Hexagonal W5N6 from first principles

W5N6 was modelled from Ta5N6 (P63/mcm) by replacing Ta by W.

How was it computed?
Structure relaxed by PBE in the program VASP. Relaxed separately: the machine-learned potential MACE-MPA-0.

Computing times, on virtual CPUs of a shared server
Method | k-points | One run
PBE (VASP) | 8×8×3 | 2.5 min on 4 CPUs
MACE-MPA-0 | n/a | under 1 s on 1 CPU
One run is the wall time to compute the 22-atom cell from scratch, at fixed geometry with those k-points, plus any analysis of its bands, orbitals and charges, which differs between methods.

A machine-learned potential finds that this structure, once disturbed, distorts and gains at least 11 meV per atom. The density of states is a broadened average over interpolated bands, and can be 20% or more from the value at the Fermi level itself.

What does the calculation predict?
Formation energy (eV/atom): PBE gives −0.241, MACE-MPA-0 gives −0.268
Volume per atom (Å³): PBE gives 10.74, MACE-MPA-0 gives 10.32
Density of states within 0.4 eV of E_F (states/eV per atom): PBE gives 0.15

It has no band gap in PBE, and the states at the Fermi level are mainly W d.

What is known of its stability?
At 0 K, MACE-MPA-0 finds it unstable, with imaginary vibration at the zone centre (down to 58i cm⁻¹).

Where are the atoms?
data_W5N6
_symmetry_space_group_name_H-M 'P63/mcm'
_symmetry_Int_Tables_number 193
_cell_length_a 4.929
_cell_length_b 4.929
_cell_length_c 11.232
_cell_angle_alpha 90
_cell_angle_beta 90
_cell_angle_gamma 120
loop_
_atom_site_label
_atom_site_fract_x
_atom_site_fract_y
_atom_site_fract_z
N1 0 0.6608 0.1325
W1 0 0.3265 0.25
W2 0.3333 0.6667 0